Crystal record: Cu7Zn2 (P-62m)

The starting structure is a calculated one from the Alexandria database (agm003289099).

How was it computed?
The geometry is from r2SCAN (our DFT code, 500 eV cutoff) under symmetry constraints. Single-point runs followed with the hybrid HSE06 (our DFT code). Values from PBEsol (our DFT code) and the machine-learned potential MACE-MPA-0 follow a separate relaxation.

Computing times, on virtual CPUs of a shared AMD EPYC server
Method | k-points | One run
r2SCAN (our DFT code) | 5×5×11 | 51 s on 1 CPU
r2SCAN (VASP) | 5×5×11 | not given
PBEsol (our DFT code) | 5×5×11 | 36 s on 1 CPU
r2SCAN (our DFT code, second run) | 5×5×11 | 38 s on 1 CPU
HSE06 (our DFT code) | 5×5×10 | 1.8 min on 6 CPUs
MACE-MPA-0 | n/a | under 1 s on 1 CPU
One run is the wall time to compute the 9-atom cell from scratch, at fixed geometry with those k-points, plus any analysis of its bands, orbitals and charges, which differs between methods.

HSE06 tends to make a metal's bands too wide and its moments too large, so a GGA is often nearer to measurement. The density of states is a broadened average over interpolated bands, and can be 20% or more from the value at the Fermi level itself.

Where are the atoms?
The crystal is hexagonal (P-62m). Its primitive cell in POSCAR format:
Cu7Zn2
1.0
6.9538 0 0
-3.4769 6.0221 0
0 0 2.568
Cu Zn
7 2
Direct
0 0 0
0 0.6403 0
0.6403 0 0
0.3597 0.3597 0
0 0.3022 0.5
0.3022 0 0.5
0.6978 0.6978 0.5
0.6667 0.3333 0.5
0.3333 0.6667 0.5

What does the calculation predict?
Formation energy (eV/atom): r2SCAN gives −0.022, PBEsol gives −0.023, MACE-MPA-0 gives −0.026
Volume per atom (Å³): r2SCAN gives 11.95, PBEsol gives 11.81, MACE-MPA-0 gives 12.55
Bulk modulus (GPa): PBEsol gives 151, MACE-MPA-0 gives 121
Density of states at E_F (states/eV per atom): r2SCAN gives 0.27, HSE06 gives 0.19, PBEsol gives 0.29
Shear modulus (GPa): PBEsol gives 47, MACE-MPA-0 gives 39
Debye temperature from elasticity (K): PBEsol gives 335, MACE-MPA-0 gives 309
Highest phonon at Γ (cm⁻¹): PBEsol gives 254, MACE-MPA-0 gives 227

It has no band gap in r2SCAN. It has none in HSE06 either.

What is known of its stability?
At 0 K, PBEsol finds no imaginary vibration at the zone centre, though MACE-MPA-0 finds a vibration that is very soft or unstable.